Relaxed structures: C5RuSe5

Hydrostatic pressure was applied to C5RuSe5. The atoms and the lattice relaxed at each pressure.

C5RuSe5 (C2/c), unstable to distortion according to a learned potential, relaxed in rVV10 (Quantum ESPRESSO):
{"group": "C2/c", "cell": {"a": 13.451, "b": 7.761, "c": 11.516, "beta": 114.71}, "sites": [["C", "4e", 0, 0.0839, 0.75], ["C", "8f", 0.0854, 0.2937, 0.4024], ["C", "8f", 0.1085, 0.147, 0.1771], ["Ru", "4e", 0, 0.1651, 0.25], ["Se", "4e", 0, 0.3043, 0.75], ["Se", "8f", 0.1498, 0.3989, 0.5455], ["Se", "8f", 0.1912, 0.1125, 0.1011]]}

C5RuSe5 (C2/c), unstable to distortion according to a learned potential, relaxed in r2SCAN+rVV10+SOC (our DFT code):
{"group": "C2/c", "cell": {"a": 13.606, "b": 7.811, "c": 11.62, "beta": 115.31}, "sites": [["C", "4e", 0, 0.0799, 0.25], ["C", "8f", 0.084, 0.2937, 0.8988], ["C", "8f", 0.1056, 0.1453, 0.6789], ["Ru", "4e", 0, 0.1651, 0.75], ["Se", "4e", 0, 0.2959, 0.25], ["Se", "8f", 0.1487, 0.4002, 0.0378], ["Se", "8f", 0.1862, 0.1093, 0.6054]]}

C5RuSe5 (C2/c), at 2 GPa, relaxed in r2SCAN+rVV10 (our DFT code):
{"group": "C2/c", "cell": {"a": 12.687, "b": 7.466, "c": 11.341, "beta": 116.16}, "sites": [["C", "4e", 0, 0.0775, 0.75], ["C", "8f", 0.089, 0.3059, 0.4073], ["C", "8f", 0.1085, 0.1512, 0.1724], ["Ru", "4e", 0, 0.1767, 0.25], ["Se", "4e", 0, 0.3033, 0.75], ["Se", "8f", 0.153, 0.4027, 0.5571], ["Se", "8f", 0.1855, 0.102, 0.0889]]}

C5RuSe5 (C2/c), at 2 GPa, relaxed in rVV10 (Quantum ESPRESSO):
{"group": "C2/c", "cell": {"a": 12.681, "b": 7.465, "c": 11.324, "beta": 115.75}, "sites": [["C", "4e", 0, 0.0795, 0.75], ["C", "8f", 0.09, 0.3066, 0.4095], ["C", "8f", 0.1104, 0.153, 0.1714], ["Ru", "4e", 0, 0.1771, 0.25], ["Se", "4e", 0, 0.3086, 0.75], ["Se", "8f", 0.1538, 0.4005, 0.5625], ["Se", "8f", 0.1881, 0.1038, 0.0856]]}

C5RuSe5 (C2/c), at 2 GPa, relaxed in r2SCAN+rVV10+SOC (our DFT code):
{"group": "C2/c", "cell": {"a": 12.688, "b": 7.466, "c": 11.34, "beta": 116.14}, "sites": [["C", "4e", 0, 0.0773, 0.75], ["C", "8f", 0.0889, 0.3061, 0.4074], ["C", "8f", 0.1085, 0.1514, 0.1724], ["Ru", "4e", 0, 0.1769, 0.25], ["Se", "4e", 0, 0.3032, 0.75], ["Se", "8f", 0.153, 0.4028, 0.5572], ["Se", "8f", 0.1855, 0.1019, 0.0889]]}

C5RuSe5 (C2/c), at 4 GPa, relaxed in r2SCAN+rVV10 (our DFT code):
{"group": "C2/c", "cell": {"a": 12.216, "b": 7.283, "c": 11.171, "beta": 116.4}, "sites": [["C", "4e", 0, 0.0713, 0.75], ["C", "8f", 0.0914, 0.3168, 0.412], ["C", "8f", 0.1096, 0.1576, 0.1682], ["Ru", "4e", 0, 0.1875, 0.25], ["Se", "4e", 0, 0.3029, 0.75], ["Se", "8f", 0.1553, 0.4034, 0.5684], ["Se", "8f", 0.1836, 0.0977, 0.0793]]}

C5RuSe5 (C2/c), at 4 GPa, relaxed in rVV10 (Quantum ESPRESSO):
{"group": "C2/c", "cell": {"a": 12.25, "b": 7.291, "c": 11.167, "beta": 116.04}, "sites": [["C", "4e", 0, 0.0708, 0.75], ["C", "8f", 0.0924, 0.3199, 0.4138], ["C", "8f", 0.111, 0.1605, 0.1671], ["Ru", "4e", 0, 0.19, 0.25], ["Se", "4e", 0, 0.3057, 0.75], ["Se", "8f", 0.1565, 0.4015, 0.5736], ["Se", "8f", 0.1849, 0.0983, 0.076]]}

C5RuSe5 (C2/c), at 4 GPa, relaxed in r2SCAN+rVV10+SOC (our DFT code):
{"group": "C2/c", "cell": {"a": 12.218, "b": 7.279, "c": 11.175, "beta": 116.37}, "sites": [["C", "4e", 0, 0.0711, 0.75], ["C", "8f", 0.0915, 0.3163, 0.4123], ["C", "8f", 0.1096, 0.158, 0.1683], ["Ru", "4e", 0, 0.1877, 0.25], ["Se", "4e", 0, 0.3029, 0.75], ["Se", "8f", 0.1554, 0.4034, 0.5684], ["Se", "8f", 0.1836, 0.0979, 0.0794]]}

C5RuSe5 (C2/c), at 8 GPa, relaxed in r2SCAN+rVV10 (our DFT code):
{"group": "C2/c", "cell": {"a": 11.606, "b": 7.037, "c": 10.929, "beta": 116.41}, "sites": [["C", "4e", 0, 0.0537, 0.75], ["C", "8f", 0.0943, 0.339, 0.4187], ["C", "8f", 0.1102, 0.1726, 0.1614], ["Ru", "4e", 0, 0.2109, 0.25], ["Se", "4e", 0, 0.2941, 0.75], ["Se", "8f", 0.1594, 0.4034, 0.5844], ["Se", "8f", 0.1787, 0.0912, 0.0659]]}

C5RuSe5 (C2/c), at 8 GPa, relaxed in rVV10 (Quantum ESPRESSO):
{"group": "C2/c", "cell": {"a": 11.681, "b": 7.054, "c": 10.934, "beta": 116.24}, "sites": [["C", "4e", 0, 0.0516, 0.75], ["C", "8f", 0.0956, 0.3462, 0.4194], ["C", "8f", 0.1112, 0.1764, 0.1603], ["Ru", "4e", 0, 0.2146, 0.25], ["Se", "4e", 0, 0.2953, 0.75], ["Se", "8f", 0.1608, 0.4024, 0.5887], ["Se", "8f", 0.1781, 0.0903, 0.0624]]}

C5RuSe5 (C2/c), at 8 GPa, relaxed in r2SCAN+rVV10+SOC (our DFT code):
{"group": "C2/c", "cell": {"a": 11.602, "b": 7.035, "c": 10.932, "beta": 116.4}, "sites": [["C", "4e", 0, 0.0533, 0.75], ["C", "8f", 0.0943, 0.339, 0.4189], ["C", "8f", 0.1103, 0.173, 0.1616], ["Ru", "4e", 0, 0.2113, 0.25], ["Se", "4e", 0, 0.2938, 0.75], ["Se", "8f", 0.1594, 0.4034, 0.5845], ["Se", "8f", 0.1787, 0.0911, 0.0661]]}
